Relaxed structures: CaF2

One point defect at a time was put into CaF2: F vacancy; Ca vacancy. The perfect cell has 48 atoms. Its lattice was held, and the atoms relaxed.

A neutral F vacancy in CaF2 (Fm-3m), 48-atom cell, spin-polarized, relaxed in PBEsol (VASP):
{"group": "I-43m", "cell": {"a": 10.853}, "sites": [["Ca", "8c", 0.1266, 0.1266, 0.1266], ["Ca", "24g", 0.1246, 0.1246, 0.6255], ["F", "6b", 0, 0, 0.5], ["F", "8c", 0.2486, 0.2486, 0.7514], ["F", "12d", 0, 0.25, 0.5], ["F", "12e", 0, 0, 0.2479], ["F", "24g", 0.0012, 0.2505, 0.2505]]}

A neutral Ca vacancy in CaF2 (Fm-3m), 48-atom cell, spin-polarized, relaxed in PBEsol (VASP):
{"group": "Im-3m", "cell": {"a": 10.853}, "sites": [["Ca", "6b", 0, 0, 0.5], ["Ca", "24h", 0, 0.249, 0.249], ["F", "16f", 0.1329, 0.1329, 0.1329], ["F", "48k", 0.1235, 0.375, 0.375]]}
